Relaxed structures: Sc2HfSiO7

One point defect at a time was put into Sc2HfSiO7: O vacancy (site 2 of 5); O vacancy (site 5 of 5); Hf vacancy. The perfect cell has 44 atoms. Its lattice was held, and the atoms relaxed.

Sc2HfSiO7 (Cm), relaxed in HSE06:
{"group": "Cm", "cell": {"a": 6.523, "b": 8.693, "c": 5.175, "beta": 102.03}, "sites": [["Hf", "2a", 0.2403, 0.5, 0.5919], ["O", "2a", 0.0211, 0, 0.5245], ["O", "2a", 0.0943, 0.5, 0.2142], ["O", "2a", 0.4231, 0, 0.6722], ["O", "4b", 0.2299, 0.156, 0.2257], ["O", "4b", 0.2593, 0.3158, 0.8146], ["Sc", "4b", 0.0067, 0.3053, 0.0054], ["Si", "2a", 0.2296, 0, 0.4056]]}

Sc2HfSiO7 (Cm), relaxed in r2SCAN:
{"group": "Cm", "cell": {"a": 6.542, "b": 8.66, "c": 5.162, "beta": 101.87}, "sites": [["Hf", "2a", 0.24, 0.5, 0.5901], ["O", "2a", 0.0218, 0, 0.5278], ["O", "2a", 0.0954, 0.5, 0.213], ["O", "2a", 0.4233, 0, 0.6744], ["O", "4b", 0.231, 0.1565, 0.2275], ["O", "4b", 0.2577, 0.3143, 0.8112], ["Sc", "4b", 0.006, 0.3046, 0.0044], ["Si", "2a", 0.2301, 0, 0.4085]]}

Sc2HfSiO7 (Cm), relaxed in r2SCAN+D3(BJ)-ATM:
{"group": "Cm", "cell": {"a": 6.536, "b": 8.624, "c": 5.148, "beta": 101.72}, "sites": [["Hf", "2a", 0.2396, 0.5, 0.5891], ["O", "2a", 0.0222, 0, 0.5295], ["O", "2a", 0.0958, 0.5, 0.2121], ["O", "2a", 0.4234, 0, 0.6757], ["O", "4b", 0.2318, 0.157, 0.2284], ["O", "4b", 0.2568, 0.3134, 0.8096], ["Sc", "4b", 0.0056, 0.3041, 0.004], ["Si", "2a", 0.2306, 0, 0.4097]]}

A neutral O vacancy (site 2 of 5) in Sc2HfSiO7 (Cm), 44-atom cell, relaxed in HSE06:
43
Lattice="4.2551 -4.3463 -5.1329 -4.2551 -4.3463 5.1329 -8.7895 4.3463 -4.9145" pbc="T T T"
O -4.894 0.031 -7.348
Hf -6.806 0.025 -7.015
O -0.376 -1.547 -5.975
O -3.633 -2.742 -5.948
O -6.899 -1.575 -5.886
O -6.933 1.619 -5.864
Sc 1.034 -2.663 -5.053
Sc -2.21 -1.708 -4.985
Sc -5.484 -2.646 -4.947
Sc -8.754 -1.669 -4.916
Sc -8.746 1.724 -4.853
O 1.413 -4.363 -4.008
O -5.15 -4.309 -3.852
O -0.97 -3.022 -3.943
O -1.886 -0.01 -3.932
O -7.532 -2.958 -3.804
O -4.242 -1.386 -3.836
O -8.392 0.014 -3.839
O -4.295 1.316 -3.843
O -7.509 3.02 -3.758
Si -1.151 -4.391 -3.048
Si -7.68 -4.296 -2.866
Si -4.448 -0.035 -2.921
O -2.642 -4.39 -2.44
O -5.924 -0.061 -2.29
Hf -4.513 -4.293 -1.955
Hf -1.295 -0.008 -2.037
Hf -7.826 -0.013 -1.927
O -0.172 -4.398 -1.706
O -3.449 -0.019 -1.59
O -6.659 -4.246 -1.538
O -9.968 0.019 -1.488
O -1.393 -7.086 -0.929
O -1.386 -1.617 -0.917
O -7.945 -1.592 -0.769
Sc -6.528 -2.69 0.122
Sc -3.227 -1.733 0.072
Sc -9.763 -1.681 0.249
O -5.212 -1.387 1.121
O -1.981 -5.715 1.188
O -1.995 -3 1.173
Si -2.175 -4.354 2.092
O -3.653 -4.357 2.72

A neutral O vacancy (site 2 of 5) in Sc2HfSiO7 (Cm), 44-atom cell, relaxed in PBEsol:
43
Lattice="4.2387 -4.3175 -5.1013 -4.2387 -4.3175 5.1013 -8.8062 4.3175 -4.9263" pbc="T T T"
O -4.92 0.032 -7.337
Hf -6.829 0.027 -7.023
O -3.66 -2.706 -5.954
O -0.395 -1.534 -5.966
O -6.926 -1.577 -5.906
O -6.957 1.623 -5.881
Sc -5.508 -2.625 -4.954
Sc 1.015 -2.639 -5.039
Sc -2.23 -1.697 -4.985
Sc -8.775 -1.665 -4.931
Sc -8.767 1.711 -4.876
O 1.383 -4.335 -3.99
O -5.184 -4.281 -3.853
O -0.966 -2.979 -3.937
O -8.414 0.012 -3.854
O -1.921 -0.01 -3.923
O -7.53 -2.922 -3.817
O -4.242 -1.41 -3.822
O -4.301 1.311 -3.847
O -7.513 2.979 -3.77
Si -1.146 -4.355 -3.035
Si -7.675 -4.269 -2.877
Si -4.445 -0.044 -2.913
O -2.652 -4.339 -2.435
O -5.934 -0.068 -2.286
Hf -4.524 -4.252 -1.971
Hf -7.836 -0.012 -1.952
Hf -1.304 -0.01 -2.044
O -0.18 -4.358 -1.673
O -3.455 -0.018 -1.565
O -6.663 -4.216 -1.531
O -9.977 0.021 -1.488
O -1.4 -7.026 -0.948
O -1.397 -1.623 -0.935
O -7.959 -1.592 -0.8
Sc -6.536 -2.661 0.105
Sc -3.223 -1.728 0.06
Sc -9.77 -1.679 0.218
O -5.2 -1.389 1.098
O -1.954 -5.702 1.179
O -1.976 -2.969 1.158
Si -2.152 -4.33 2.084
O -3.648 -4.336 2.694

A neutral O vacancy (site 2 of 5) in Sc2HfSiO7 (Cm), 44-atom cell, relaxed in r2SCAN:
43
Lattice="4.258 -4.3299 -5.115 -4.258 -4.3299 5.115 -8.8246 4.3299 -4.9217" pbc="T T T"
O -4.921 0.026 -7.325
Hf -6.839 0.024 -7.025
O -3.663 -2.715 -5.962
O -0.39 -1.543 -5.98
O -6.941 -1.584 -5.908
O -6.968 1.625 -5.885
Sc -5.514 -2.631 -4.955
Sc 1.026 -2.647 -5.049
Sc -2.227 -1.703 -4.991
Sc -8.792 -1.671 -4.925
Sc -8.783 1.717 -4.874
O 1.419 -4.346 -4.005
O -5.165 -4.292 -3.861
O -0.973 -3.002 -3.933
O -8.413 0.013 -3.854
O -1.895 -0.01 -3.933
O -7.558 -2.944 -3.801
O -4.26 -1.391 -3.82
O -4.314 1.312 -3.837
O -7.536 3.003 -3.76
Si -1.161 -4.367 -3.03
Si -7.71 -4.284 -2.862
Si -4.468 -0.036 -2.909
O -2.654 -4.358 -2.424
O -5.944 -0.062 -2.273
Hf -4.533 -4.267 -1.968
Hf -1.303 -0.011 -2.045
Hf -7.853 -0.011 -1.947
O -0.178 -4.369 -1.69
O -3.463 -0.018 -1.582
O -6.681 -4.234 -1.54
O -10.002 0.018 -1.492
O -1.404 -7.047 -0.951
O -1.401 -1.628 -0.938
O -7.975 -1.596 -0.798
Sc -6.545 -2.67 0.108
Sc -3.237 -1.735 0.062
Sc -9.794 -1.681 0.225
O -5.222 -1.38 1.121
O -1.974 -5.702 1.191
O -1.994 -2.99 1.174
Si -2.176 -4.342 2.098
O -3.658 -4.348 2.72

A neutral O vacancy (site 2 of 5) in Sc2HfSiO7 (Cm), 44-atom cell, relaxed in r2SCAN+D3(BJ)-ATM:
43
Lattice="4.2465 -4.3119 -5.0972 -4.2465 -4.3119 5.0972 -8.8246 4.3119 -4.9242" pbc="T T T"
O -4.926 0.024 -7.307
Hf -6.844 0.025 -7.025
O -3.673 -2.697 -5.963
O -0.4 -1.541 -5.978
O -6.949 -1.585 -5.914
O -6.974 1.626 -5.891
Sc -5.52 -2.618 -4.955
Sc 1.015 -2.632 -5.038
Sc -2.235 -1.696 -4.989
Sc -8.795 -1.669 -4.93
Sc -8.787 1.711 -4.881
O 1.415 -4.329 -3.998
O -5.166 -4.274 -3.862
O -0.973 -2.981 -3.922
O -8.407 0.012 -3.863
O -1.899 -0.008 -3.932
O -7.555 -2.929 -3.8
O -4.258 -1.394 -3.811
O -4.318 1.306 -3.83
O -7.532 2.985 -3.759
Si -1.161 -4.344 -3.02
Si -7.705 -4.267 -2.862
Si -4.468 -0.04 -2.902
O -2.654 -4.333 -2.416
O -5.941 -0.07 -2.263
Hf -4.534 -4.242 -1.973
Hf -7.852 -0.012 -1.959
Hf -1.307 -0.011 -2.048
O -0.181 -4.347 -1.68
O -3.463 -0.021 -1.577
O -6.678 -4.217 -1.542
O -9.996 0.019 -1.498
O -1.409 -7.01 -0.961
O -1.405 -1.629 -0.948
O -7.975 -1.596 -0.813
Sc -6.537 -2.651 0.095
Sc -3.237 -1.732 0.053
Sc -9.789 -1.679 0.211
O -5.213 -1.374 1.115
O -1.965 -5.683 1.189
O -1.985 -2.974 1.17
Si -2.168 -4.323 2.095
O -3.65 -4.329 2.714

A neutral O vacancy (site 5 of 5) in Sc2HfSiO7 (Cm), 44-atom cell, relaxed in HSE06:
43
Lattice="4.2551 -4.3463 -5.1329 -4.2551 -4.3463 5.1329 -8.7895 4.3463 -4.9145" pbc="T T T"
O -4.9 0 -7.434
Hf -6.792 0 -7.021
O -0.389 -1.591 -6.034
O -3.668 -2.751 -5.899
O -6.91 -1.591 -5.877
O -6.91 1.591 -5.877
Sc 1.025 -2.646 -5.047
Sc -2.217 -1.684 -5.013
Sc -5.5 -2.654 -4.896
Sc -8.745 -1.685 -4.892
Sc -8.745 1.685 -4.892
O 1.4 -4.346 -4.003
O -0.957 -2.982 -3.932
O -1.864 0 -3.943
O -7.478 -2.986 -3.801
O -4.275 -1.355 -3.825
O -8.394 0 -3.818
O -4.275 1.355 -3.825
O -7.478 2.986 -3.801
Si -1.159 -4.346 -3.031
Si -7.656 -4.346 -2.894
Si -4.455 0 -2.909
O -2.685 -4.346 -2.514
O -5.927 0 -2.266
Hf -4.555 -4.346 -2.044
Hf -1.298 0 -2.035
Hf -7.829 0 -1.905
O -0.196 -4.346 -1.672
O -3.442 0 -1.589
O -6.696 -4.346 -1.534
O -9.974 0 -1.45
O -1.387 -7.083 -0.911
O -4.644 -2.755 -0.901
O -1.387 -1.609 -0.911
O -7.923 -1.595 -0.767
Sc -6.472 -2.662 0.12
Sc -3.231 -1.701 0.086
Sc -9.755 -1.692 0.237
O -1.992 -5.7 1.195
O -1.992 -2.992 1.195
O -5.212 -1.364 1.201
Si -2.173 -4.346 2.114
O -3.652 -4.346 2.738

A neutral O vacancy (site 5 of 5) in Sc2HfSiO7 (Cm), 44-atom cell, relaxed in PBEsol:
43
Lattice="4.2387 -4.3175 -5.1013 -4.2387 -4.3175 5.1013 -8.8062 4.3175 -4.9263" pbc="T T T"
O -4.926 0 -7.426
Hf -6.816 0 -7.029
O -0.416 -1.593 -6.031
O -3.695 -2.718 -5.904
O -6.936 -1.594 -5.895
O -6.936 1.594 -5.895
Sc 1.004 -2.621 -5.03
Sc -2.239 -1.678 -5.005
Sc -5.521 -2.63 -4.903
Sc -8.767 -1.68 -4.906
Sc -8.767 1.68 -4.906
O 1.371 -4.317 -3.986
O -0.955 -2.943 -3.92
O -1.89 0 -3.934
O -7.478 -2.945 -3.808
O -4.272 -1.366 -3.821
O -8.421 0 -3.831
O -4.272 1.366 -3.821
O -7.478 2.945 -3.808
Si -1.156 -4.317 -3.019
Si -7.646 -4.317 -2.902
Si -4.449 0 -2.904
O -2.705 -4.317 -2.533
O -5.936 0 -2.272
Hf -4.571 -4.317 -2.063
Hf -1.306 0 -2.038
Hf -7.837 0 -1.93
O -0.208 -4.317 -1.64
O -3.447 0 -1.566
O -6.706 -4.317 -1.517
O -9.981 0 -1.443
O -1.397 -7.022 -0.925
O -4.655 -2.724 -0.93
O -1.397 -1.613 -0.925
O -7.934 -1.599 -0.803
Sc -6.478 -2.639 0.097
Sc -3.235 -1.697 0.071
Sc -9.76 -1.687 0.198
O -1.972 -5.68 1.188
O -1.972 -2.955 1.188
O -5.194 -1.375 1.181
Si -2.15 -4.317 2.111
O -3.645 -4.317 2.723

A neutral O vacancy (site 5 of 5) in Sc2HfSiO7 (Cm), 44-atom cell, relaxed in r2SCAN:
43
Lattice="4.258 -4.3299 -5.115 -4.258 -4.3299 5.115 -8.8246 4.3299 -4.9217" pbc="T T T"
O -4.93 0 -7.408
Hf -6.829 0 -7.026
O -0.408 -1.597 -6.045
O -3.693 -2.731 -5.912
O -6.95 -1.599 -5.895
O -6.95 1.599 -5.895
Sc 1.015 -2.629 -5.039
Sc -2.234 -1.683 -5.012
Sc -5.526 -2.643 -4.904
Sc -8.784 -1.686 -4.903
Sc -8.784 1.686 -4.903
O 1.406 -4.33 -3.999
O -0.958 -2.966 -3.92
O -1.864 0 -3.945
O -7.506 -2.97 -3.794
O -4.284 -1.356 -3.818
O -8.42 0 -3.833
O -4.284 1.356 -3.818
O -7.506 2.97 -3.794
Si -1.168 -4.33 -3.017
Si -7.688 -4.33 -2.886
Si -4.468 0 -2.9
O -2.702 -4.33 -2.516
O -5.945 0 -2.263
Hf -4.577 -4.33 -2.064
Hf -1.306 0 -2.04
Hf -7.851 0 -1.928
O -0.206 -4.33 -1.659
O -3.455 0 -1.582
O -6.721 -4.33 -1.533
O -10.004 0 -1.449
O -1.401 -7.043 -0.929
O -4.665 -2.733 -0.93
O -1.401 -1.617 -0.929
O -7.951 -1.599 -0.797
Sc -6.492 -2.647 0.103
Sc -3.243 -1.701 0.076
Sc -9.784 -1.687 0.212
O -1.991 -5.683 1.202
O -1.991 -2.977 1.202
O -5.216 -1.364 1.195
Si -2.175 -4.33 2.126
O -3.655 -4.33 2.75

A neutral O vacancy (site 5 of 5) in Sc2HfSiO7 (Cm), 44-atom cell, relaxed in r2SCAN+D3(BJ)-ATM:
43
Lattice="4.2465 -4.3119 -5.0972 -4.2465 -4.3119 5.0972 -8.8246 4.3119 -4.9242" pbc="T T T"
O -4.937 0 -7.393
Hf -6.836 0 -7.025
O -0.42 -1.596 -6.041
O -3.702 -2.713 -5.913
O -6.956 -1.6 -5.899
O -6.956 1.6 -5.899
Sc 1.004 -2.614 -5.029
Sc -2.242 -1.68 -5.006
Sc -5.531 -2.632 -4.902
Sc -8.787 -1.683 -4.907
Sc -8.787 1.683 -4.907
O 1.402 -4.312 -3.992
O -0.959 -2.949 -3.909
O -1.864 0 -3.942
O -7.503 -2.953 -3.792
O -4.28 -1.355 -3.812
O -8.417 0 -3.842
O -4.28 1.355 -3.812
O -7.503 2.953 -3.792
Si -1.169 -4.312 -3.007
Si -7.684 -4.312 -2.885
Si -4.465 0 -2.896
O -2.703 -4.312 -2.512
O -5.941 0 -2.262
Hf -4.58 -4.312 -2.075
Hf -1.309 0 -2.042
Hf -7.848 0 -1.941
O -0.209 -4.312 -1.649
O -3.455 0 -1.578
O -6.719 -4.312 -1.533
O -9.998 0 -1.453
O -1.406 -7.005 -0.938
O -4.666 -2.716 -0.944
O -1.406 -1.619 -0.938
O -7.949 -1.599 -0.816
Sc -6.489 -2.632 0.091
Sc -3.243 -1.698 0.068
Sc -9.777 -1.68 0.195
O -1.984 -5.663 1.202
O -1.984 -2.961 1.202
O -5.206 -1.363 1.188
Si -2.167 -4.312 2.125
O -3.646 -4.312 2.751

A neutral Hf vacancy in Sc2HfSiO7 (Cm), 44-atom cell, spin-polarized, relaxed in HSE06:
43
Lattice="4.2551 -4.3463 -5.1329 -4.2551 -4.3463 5.1329 -8.7895 4.3463 -4.9145" pbc="T T T"
O -5.01 0 -7.684
Hf -6.868 0 -7.108
O -3.772 -2.726 -5.961
O -6.888 -1.569 -5.931
O -6.888 1.569 -5.931
O -0.49 -1.922 -5.772
Sc 1.28 -2.659 -5.233
Sc -2.391 -1.61 -5.034
Sc -5.499 -2.605 -4.876
Sc -8.644 -1.706 -4.856
Sc -8.644 1.706 -4.856
O 1.264 -4.346 -4.104
O -1.909 0 -3.973
O -4.932 -4.346 -3.899
O -7.358 -3.011 -3.768
O -1.484 -2.988 -3.756
O -4.308 -1.318 -3.839
O -8.25 0 -3.832
O -4.308 1.318 -3.839
O -7.358 3.011 -3.768
Si -1.421 -4.346 -2.874
Si -4.44 0 -2.879
Si -7.671 -4.346 -2.829
O -5.872 0 -2.158
Hf -1.149 0 -2.191
Hf -7.803 0 -1.895
O -2.679 -4.346 -1.731
O -0.236 -4.346 -1.692
O -3.302 0 -1.652
O -9.964 0 -1.563
O -6.906 -4.346 -1.395
O -1.174 -7.142 -0.981
O -1.174 -1.55 -0.981
O -8.028 -1.62 -0.828
O -4.746 -2.424 -0.639
Sc -2.975 -1.687 -0.1
Sc -6.646 -2.737 0.099
Sc -9.754 -1.742 0.256
O -1.803 -5.718 1.07
O -1.803 -2.974 1.07
O -5.739 -1.358 1.377
Si -2.038 -4.346 1.963
O -3.572 -4.346 2.4

A neutral Hf vacancy in Sc2HfSiO7 (Cm), 44-atom cell, spin-polarized, relaxed in PBEsol:
43
Lattice="4.2387 -4.3175 -5.1013 -4.2387 -4.3175 5.1013 -8.8062 4.3175 -4.9263" pbc="T T T"
O -5.014 0 -7.687
Hf -6.871 0 -7.136
O -3.779 -2.682 -6.006
O -6.9 -1.574 -5.974
O -6.9 1.574 -5.974
O -0.526 -2.008 -5.65
Sc 1.264 -2.629 -5.227
Sc -2.385 -1.604 -5.059
Sc -5.499 -2.6 -4.912
Sc -8.65 -1.696 -4.895
Sc -8.65 1.696 -4.895
O 1.211 -4.317 -4.086
O -1.918 0 -3.99
O -5.102 -4.317 -3.911
O -4.304 -1.326 -3.857
O -8.246 0 -3.865
O -4.304 1.326 -3.857
O -7.366 -2.968 -3.798
O -7.366 2.968 -3.798
O -1.604 -2.949 -3.624
Si -7.647 -4.317 -2.867
Si -4.425 0 -2.896
Si -1.494 -4.317 -2.726
O -5.866 0 -2.168
Hf -1.147 0 -2.207
Hf -7.796 0 -1.945
O -3.283 0 -1.665
O -2.737 -4.317 -1.62
O -0.231 -4.317 -1.626
O -9.959 0 -1.573
O -6.886 -4.317 -1.42
O -1.157 -7.079 -1.017
O -1.157 -1.556 -1.017
O -8.018 -1.635 -0.905
O -4.764 -2.31 -0.549
Sc -2.975 -1.688 -0.126
Sc -6.624 -2.713 0.043
Sc -9.738 -1.718 0.189
O -1.764 -5.702 1.06
O -1.764 -2.933 1.06
O -5.843 -1.368 1.478
Si -2.004 -4.317 1.944
O -3.554 -4.317 2.355

A neutral Hf vacancy in Sc2HfSiO7 (Cm), 44-atom cell, spin-polarized, relaxed in r2SCAN:
43
Lattice="4.258 -4.3299 -5.115 -4.258 -4.3299 5.115 -8.8246 4.3299 -4.9217" pbc="T T T"
O -5.031 0 -7.685
Hf -6.891 0 -7.124
O -3.795 -2.699 -5.987
O -6.922 -1.574 -5.958
O -6.922 1.574 -5.958
O -0.509 -1.925 -5.753
Sc 1.262 -2.633 -5.226
Sc -2.401 -1.606 -5.042
Sc -5.522 -2.6 -4.891
Sc -8.679 -1.704 -4.872
Sc -8.679 1.704 -4.872
O 1.237 -4.33 -4.093
O -1.918 0 -3.978
O -4.94 -4.33 -3.903
O -7.379 -2.994 -3.777
O -4.329 -1.318 -3.838
O -8.264 0 -3.85
O -4.329 1.318 -3.838
O -7.379 2.994 -3.777
O -1.509 -2.969 -3.721
Si -4.459 0 -2.876
Si -7.692 -4.33 -2.844
Si -1.437 -4.33 -2.835
Hf -1.164 0 -2.195
O -5.891 0 -2.146
Hf -7.823 0 -1.92
O -2.687 -4.33 -1.692
O -0.247 -4.33 -1.662
O -3.315 0 -1.656
O -9.999 0 -1.554
O -6.921 -4.33 -1.412
O -1.185 -7.103 -0.995
O -1.185 -1.557 -0.995
O -8.053 -1.631 -0.872
O -4.767 -2.405 -0.638
Sc -2.996 -1.697 -0.111
Sc -6.659 -2.724 0.073
Sc -9.78 -1.73 0.224
O -1.796 -5.701 1.084
O -1.796 -2.959 1.084
O -5.766 -1.36 1.394
Si -2.041 -4.33 1.977
O -3.579 -4.33 2.402

A neutral Hf vacancy in Sc2HfSiO7 (Cm), 44-atom cell, spin-polarized, relaxed in r2SCAN+D3(BJ)-ATM:
43
Lattice="4.2465 -4.3119 -5.0972 -4.2465 -4.3119 5.0972 -8.8246 4.3119 -4.9242" pbc="T T T"
O -5.037 0 -7.679
Hf -6.897 0 -7.124
O -3.804 -2.68 -5.988
O -6.927 -1.573 -5.96
O -6.927 1.573 -5.96
O -0.519 -1.908 -5.769
Sc 1.244 -2.613 -5.211
Sc -2.406 -1.602 -5.038
Sc -5.526 -2.59 -4.889
Sc -8.682 -1.701 -4.875
Sc -8.682 1.701 -4.875
O 1.222 -4.312 -4.082
O -1.918 0 -3.976
O -4.928 -4.312 -3.895
O -8.263 0 -3.856
O -7.375 -2.977 -3.778
O -4.327 -1.316 -3.835
O -4.327 1.316 -3.835
O -7.375 2.977 -3.778
O -1.498 -2.953 -3.717
Si -4.459 0 -2.872
Si -7.688 -4.312 -2.847
Si -1.435 -4.312 -2.83
Hf -1.173 0 -2.193
O -5.889 0 -2.141
Hf -7.819 0 -1.932
O -2.688 -4.312 -1.69
O -0.251 -4.312 -1.651
O -3.317 0 -1.653
O -9.995 0 -1.55
O -6.914 -4.312 -1.419
O -1.194 -7.067 -0.996
O -1.194 -1.556 -0.996
O -8.05 -1.632 -0.891
O -4.765 -2.404 -0.672
Sc -3.002 -1.699 -0.114
Sc -6.652 -2.71 0.06
Sc -9.773 -1.722 0.208
O -1.793 -5.682 1.09
O -1.793 -2.942 1.09
O -5.745 -1.359 1.38
Si -2.036 -4.312 1.983
O -3.574 -4.312 2.406
